PtRh4Al5 (P4/m)

This crystal was derived from IrRh4Al5 (P4/m; itself made from RhAl by substitution) by replacing Ir by Pt.

How was it computed?
PBEsol: plane-wave DFT (VASP), gave the structure
PET-OMat-S: machine-learned potential, relaxed for itself

Computing times, on virtual CPUs of a shared server
Method | k-points | One run
PBEsol (VASP) | 5×5×11 | 2.2 min on 1 CPU
r2SCAN (VASP) | 5×5×11 | 3.4 min on 2 CPUs
PET-OMat-S | n/a | under 1 s on 1 CPU
One run is the wall time to compute the 10-atom cell from scratch, at fixed geometry with those k-points, plus any analysis of its bands, orbitals and charges, which differs between methods.

The density of states is a broadened average over interpolated bands, and can be 20% or more from the value at the Fermi level itself.

What does the calculation predict?
Property | Method and value
Formation energy (eV/atom) | PBEsol gives −1.058, PET-OMat-S gives −1.047
Volume per atom (Å³) | PBEsol gives 13.38, PET-OMat-S gives 13.77
Bulk modulus (GPa) | PET-OMat-S gives 187
Density of states at E_F (states/eV per atom) | PBEsol gives 0.27

It has no band gap in PBEsol.

What is known of its stability?
At 0 K, PET-OMat-S finds no imaginary vibration in a supercell of 20 atoms.

Where are the atoms?
{"space_group": "P4/m (No. 83)", "abc_angstrom": [6.506, 6.506, 3.162], "angles": [90, 90, 90], "sites": [["Al", "4j", 0.3066, 0.1015, 0], ["Al", "1c", 0.5, 0.5, 0], ["Rh", "4k", 0.2, 0.3963, 0.5], ["Pt", "1b", 0, 0, 0.5]]}